Relaxed structures: RbAgBr2

In RbAgBr2, every Rb atom was replaced by Na or Cs. Each began in the structure of RbAgBr2, and the atoms and the lattice relaxed within its symmetry.

RbAgBr2 (R-3m), relaxed in PBEsol+D3(BJ) (GPAW):
{"group": "R-3m", "cell": {"a": 4.306, "c": 21.15}, "sites": [["Ag", "3b", 0, 0, 0.5], ["Br", "6c", 0, 0, 0.2328], ["Rb", "3a", 0, 0, 0]]}

RbAgBr2 (R-3m), relaxed in TM (VASP):
{"group": "R-3m", "cell": {"a": 4.409, "c": 21.621}, "sites": [["Ag", "3b", 0, 0, 0.5], ["Br", "6c", 0, 0, 0.233], ["Rb", "3a", 0, 0, 0]]}

RbAgBr2 (R-3m), relaxed in LDA (SIESTA):
{"group": "R-3m", "cell": {"a": 4.327, "c": 20.534}, "sites": [["Ag", "3b", 0, 0, 0.5], ["Br", "6c", 0, 0, 0.2316], ["Rb", "3a", 0, 0, 0]]}

NaAgBr2 (R-3m), relaxed in r2SCAN (our DFT code):
{"group": "R-3m", "cell": {"a": 4.176, "c": 20.08}, "sites": [["Ag", "3b", 0, 0, 0.5], ["Br", "6c", 0, 0, 0.2475], ["Na", "3a", 0, 0, 0]]}

NaAgBr2 (R-3m), relaxed in PBEsol+D3(BJ) (GPAW):
{"group": "R-3m", "cell": {"a": 4.088, "c": 19.206}, "sites": [["Ag", "3b", 0, 0, 0.5], ["Br", "6c", 0, 0, 0.2467], ["Na", "3a", 0, 0, 0]]}

NaAgBr2 (R-3m), relaxed in TM (VASP):
{"group": "R-3m", "cell": {"a": 4.129, "c": 19.809}, "sites": [["Ag", "3b", 0, 0, 0.5], ["Br", "6c", 0, 0, 0.2479], ["Na", "3a", 0, 0, 0]]}

NaAgBr2 (R-3m), relaxed in LDA (SIESTA):
{"group": "R-3m", "cell": {"a": 4.121, "c": 18.694}, "sites": [["Ag", "3b", 0, 0, 0.5], ["Br", "6c", 0, 0, 0.2456], ["Na", "3a", 0, 0, 0]]}

CsAgBr2 (R-3m), unstable to distortion according to a learned potential, relaxed in PBEsol (our DFT code):
{"group": "R-3m", "cell": {"a": 4.43, "c": 22.447}, "sites": [["Ag", "3b", 0, 0, 0.5], ["Br", "6c", 0, 0, 0.228], ["Cs", "3a", 0, 0, 0]]}

CsAgBr2 (R-3m), unstable to distortion according to a learned potential, relaxed in PBEsol+D3(BJ) (GPAW):
{"group": "R-3m", "cell": {"a": 4.347, "c": 22.245}, "sites": [["Ag", "3b", 0, 0, 0.5], ["Br", "6c", 0, 0, 0.2284], ["Cs", "3a", 0, 0, 0]]}

CsAgBr2 (R-3m), unstable to distortion according to a learned potential, relaxed in TM (VASP):
{"group": "R-3m", "cell": {"a": 4.454, "c": 22.781}, "sites": [["Ag", "3b", 0, 0, 0.5], ["Br", "6c", 0, 0, 0.2283], ["Cs", "3a", 0, 0, 0]]}

CsAgBr2 (R-3m), unstable to distortion according to a learned potential, relaxed in LDA (SIESTA):
{"group": "R-3m", "cell": {"a": 4.376, "c": 21.458}, "sites": [["Ag", "3b", 0, 0, 0.5], ["Br", "6c", 0, 0, 0.2271], ["Cs", "3a", 0, 0, 0]]}

CsAgBr2 (R-3m), held on the lattice of RbAgBr2, relaxed in r2SCAN (our DFT code):
{"group": "R-3m", "cell": {"a": 4.439, "c": 21.989}, "sites": [["Ag", "3b", 0, 0, 0.5], ["Br", "6c", 0, 0, 0.2289], ["Cs", "3a", 0, 0, 0]]}

CsAgBr2 (R-3m), held on the lattice of RbAgBr2, relaxed in PBEsol (our DFT code):
{"group": "R-3m", "cell": {"a": 4.375, "c": 21.498}, "sites": [["Ag", "3b", 0, 0, 0.5], ["Br", "6c", 0, 0, 0.2282], ["Cs", "3a", 0, 0, 0]]}

CsAgBr2 (R-3m), held on the lattice of RbAgBr2, relaxed in PBEsol+D3(BJ) (GPAW):
{"group": "R-3m", "cell": {"a": 4.306, "c": 21.151}, "sites": [["Ag", "3b", 0, 0, 0.5], ["Br", "6c", 0, 0, 0.2285], ["Cs", "3a", 0, 0, 0]]}

CsAgBr2 (R-3m), held on the lattice of RbAgBr2, relaxed in TM (VASP):
{"group": "R-3m", "cell": {"a": 4.409, "c": 21.622}, "sites": [["Ag", "3b", 0, 0, 0.5], ["Br", "6c", 0, 0, 0.2282], ["Cs", "3a", 0, 0, 0]]}

CsAgBr2 (R-3m), held on the lattice of RbAgBr2, relaxed in LDA (SIESTA):
{"group": "R-3m", "cell": {"a": 4.328, "c": 20.531}, "sites": [["Ag", "3b", 0, 0, 0.5], ["Br", "6c", 0, 0, 0.2274], ["Cs", "3a", 0, 0, 0]]}
